Relaxed structures: LaGaO3

The amount of Eu in LaGaO3 was varied, by putting it in place of one La atom in cells of 40 and 20 atoms. In each cell the atoms and the lattice relaxed.

Eu substituting for La in LaGaO3 (R-3c), 12.5% Eu, spin-polarized, relaxed in PBEsol:
{"group": "R32", "cell": {"a": 11.033, "c": 13.243}, "sites": [["Eu", "3a", 0, 0, 0], ["Ga", "6c", 0, 0, 0.2491], ["Ga", "18f", 0.0013, 0.5007, 0.7497], ["La", "3b", 0, 0, 0.5], ["La", "9d", 0, 0.4995, 0], ["La", "9e", 0, 0.4997, 0.5], ["O", "9d", 0, 0.284, 0], ["O", "9d", 0, 0.7875, 0], ["O", "9e", 0, 0.2174, 0.5], ["O", "9e", 0, 0.7167, 0.5], ["O", "18f", 0.05, 0.166, 0.166], ["O", "18f", 0.0506, 0.8834, 0.6669]]}

Eu substituting for La in LaGaO3 (R-3c), 12.5% Eu, spin-polarized, relaxed in r2SCAN:
{"group": "R32", "cell": {"a": 11.044, "c": 13.329}, "sites": [["Eu", "3a", 0, 0, 0], ["Ga", "6c", 0, 0, 0.2492], ["Ga", "18f", 0.0015, 0.5009, 0.7501], ["La", "3b", 0, 0, 0.5], ["La", "9d", 0, 0.4989, 0], ["La", "9e", 0, 0.4994, 0.5], ["O", "9d", 0, 0.2805, 0], ["O", "9d", 0, 0.7868, 0], ["O", "9e", 0, 0.2197, 0.5], ["O", "9e", 0, 0.7183, 0.5], ["O", "18f", 0.0522, 0.1664, 0.1669], ["O", "18f", 0.0526, 0.8851, 0.6665]]}

Eu substituting for La in LaGaO3 (R-3c), 25% Eu, spin-polarized, relaxed in PBEsol:
{"group": "R32", "cell": {"a": 5.506, "c": 26.443}, "sites": [["Eu", "3a", 0, 0, 0], ["Ga", "6c", 0, 0, 0.1245], ["Ga", "6c", 0, 0, 0.3747], ["La", "3b", 0, 0, 0.5], ["La", "6c", 0, 0, 0.2504], ["O", "9d", 0, 0.5777, 0], ["O", "9e", 0, 0.5654, 0.5], ["O", "18f", 0.0009, 0.4344, 0.7494]]}

Eu substituting for La in LaGaO3 (R-3c), 25% Eu, spin-polarized, relaxed in r2SCAN:
{"group": "R32", "cell": {"a": 5.513, "c": 26.598}, "sites": [["Eu", "3a", 0, 0, 0], ["Ga", "6c", 0, 0, 0.1244], ["Ga", "6c", 0, 0, 0.3748], ["La", "3b", 0, 0, 0.5], ["La", "6c", 0, 0, 0.2501], ["O", "9d", 0, 0.5755, 0], ["O", "9e", 0, 0.5613, 0.5], ["O", "18f", 0.0006, 0.4374, 0.7494]]}
